Computed properties of SrSe3 (P-421m)

SrSe3 was modelled from SrS3 (P-421m) by replacing S by Se.

VASP relaxed the cell in HSE06, with PBE PAW potentials (Se, Sr_sv), a 450 eV cutoff, Gaussian smearing of 0.02 eV, 25% exact exchange screened at 0.2 1/Å, and energies, forces and stresses corrected to twice the k-points along each axis by r2SCAN's change. That geometry also served for G0W0@HSE06 (VASP).

Computing times, on virtual CPUs of a shared Intel Xeon server
Method | k-points | One run
HSE06 (VASP) | 3×3×4 | not given
r2SCAN (VASP) | 4×4×6 | not given
GLLB-SC (GPAW) | 4×4×6 | 89 s on 2 CPUs
TASK (GPAW) | 4×4×6 | 2.6 min on 2 CPUs
DD-r2SCANH (VASP) | 2×2×4 | not given
G0W0@HSE06 (VASP) | 2×2×4 | not given
evGW0@r2SCAN (VASP) | 2×2×4 | not given
One run is the wall time to compute the 8-atom cell from scratch, at fixed geometry with those k-points, plus any analysis of its bands, orbitals and charges, which differs between methods. One run of DD-r2SCANH (VASP) leaves out the run for its permittivity. Semilocal runs correct the energies, forces and stresses of HSE06 (VASP) for a coarse k-mesh, and a single run's time leaves them out.

The G0W0@HSE06 k-mesh misses a band edge, which was reached by a step of 0.31 eV along the r2SCAN bands. The HSE06 k-mesh is coarse, which can put its gap about 0.05 eV off.

Band gap (eV): HSE06 gives 2.02, G0W0@HSE06 gives 2.52
Formation energy (eV/atom): HSE06 gives −1.071
Volume per atom (Å³): HSE06 gives 26.17

In HSE06 the gap is indirect; the conduction edge is mainly Se p. The self-consistent evGW0@r2SCAN in the program VASP gives a band gap of 2.43 eV. Local-orbital PBEsol+D3 in the program PySCF disagrees on the band gap, giving 1.00 eV. WC in the program GPAW disagrees on the band gap, giving 1.02 eV.

At 0 K, PBEsol in the program Quantum ESPRESSO finds no imaginary vibration at the zone centre.

data_SrSe3
_symmetry_space_group_name_H-M 'P-421m'
_symmetry_Int_Tables_number 113
_cell_length_a 7.18
_cell_length_b 7.18
_cell_length_c 4.06
_cell_angle_alpha 90
_cell_angle_beta 90
_cell_angle_gamma 90
loop_
_atom_site_label
_atom_site_fract_x
_atom_site_fract_y
_atom_site_fract_z
Se1 0.5 0 0.1664
Se2 0.3047 0.1953 0.4857
Sr1 0 0 0